BaSb2Fe2O7 (R32)

The starting structure is that of BaSb2Al2O7 (R32), with Al replaced by Fe.

Method
VASP relaxed the atoms and the lattice in PBE+U, with PBE PAW potentials (O, Fe_pv, Sb, Ba_sv_GW), a 520 eV cutoff, Gaussian smearing of 0.05 eV, U = 5.3 eV on Fe d and 4×4×3 k-points along the computed cell's own vectors. r2SCAN was run once at that geometry, with no U, from the same starting spins. The spins are collinear and spin–orbit coupling is left out, so no moment has an orbital part. An atom's moment is the part within a sphere round it, so the atoms' moments needn't add up to the cell's. In a test, such moments on V to Ni lay typically 0.2 to 0.4 μB from measured ordered moments. In a test, a search of spin orders like the one below ended with antiparallel spins for three in four known antiferromagnets, and with parallel ones for seven in eight ferromagnets.

Computing times, on virtual CPUs of a shared server
Method | k-points | Work | Runs | Total CPU time
PBE+U (VASP) | 4×4×3 | 1 cell of 24 atoms, relaxed | 8 | 5.8 h
r2SCAN (VASP) | 4×4×3 | 1 cell of 24 atoms, fixed geometry | 1 | 86 min
A total includes any relaxation, mostly from another method's geometry, and further runs for band edges, spin states, other properties or references, whose cells and meshes can differ.

The PBE+U formation energy is against the pure elements, each relaxed by the same method but with no U on Fe. It includes the fitted corrections of Wang et al. (2021) that the Materials Project uses: −0.687 eV for each O and −2.256 eV for each Fe. In a test on known compounds, such values lay typically 0.05 eV per atom from measured enthalpies, and over 0.18 in one case of ten. It doesn't show whether the crystal is stable against other compounds.

Structure
The crystal is trigonal (R32). Its 24-atom cell in fractional coordinates:
a, b, c = 5.653, 8.94, 9.792 Å; α, β, γ = 79.48°, 90°, 108.43°
O 0.6473 0.7024 0.9082
O 0.2411 0.7024 0.7222
O 0.1652 0.7024 0.0183
O 0.5387 0.2976 0.2778
O 0.9449 0.2976 0.0918
O 0 0 0
O 0.4628 0.2976 0.9817
O 0.1473 0.7024 0.4082
O 0.7411 0.7024 0.2222
O 0.6652 0.7024 0.5183
O 0.0387 0.2976 0.7778
O 0.4449 0.2976 0.5918
O 0.5 0 0.5
O 0.9628 0.2976 0.4817
Fe 0.89 0.7799 0.0367
Fe 0.11 0.2201 0.9633
Fe 0.39 0.7799 0.5367
Fe 0.61 0.2201 0.4633
Sb 0.5862 0.1724 0.1379
Sb 0.4138 0.8276 0.8621
Sb 0.0862 0.1724 0.6379
Sb 0.9138 0.8276 0.3621
Ba 0.25 0.5 0.25
Ba 0.75 0.5 0.75

Spin moments in μB, in the same order of atoms:
PBE+U: 0.11 −0.10 0.11 0.10 −0.11 0.00 −0.11 −0.11 0.10 −0.11 −0.10 0.11 0.00 0.11 4.17 −4.17 −4.17 4.17 −0.01 0.01 0.01 −0.01 0.00 0.00
r2SCAN: 0.15 −0.14 0.14 0.14 −0.15 0.00 −0.14 −0.15 0.14 −0.14 −0.14 0.15 0.00 0.14 3.94 −3.94 −3.94 3.94 −0.01 0.01 0.01 −0.01 0.00 0.00

Results
Property | Method and value
Net spin moment of the 24-atom cell | PBE+U gives 0.00 μB, r2SCAN gives 0.00 μB
Formation energy | PBE+U gives −2.022 eV/atom
Volume | PBE+U gives 19.20 Å³ per atom

In PBE+U the state given has antiparallel spins that cancel, and a gap at the computed k-points. Its spins started with sizes of 5 μB on Fe. The cell was doubled to hold this order. The crystal was first relaxed from a start with parallel spins, and two other patterns of signs were then tried at that geometry. The lower lay 120 meV per atom of Fe below the first state, so it was relaxed in its turn and is the one given. The first had parallel spins, with a net moment of 20.00 μB for this cell. An order that wasn't tried may lie lower. The relaxation kept the symmetry of the atoms and their starting spins. Any distortions of under 0.02 Å were then averaged out.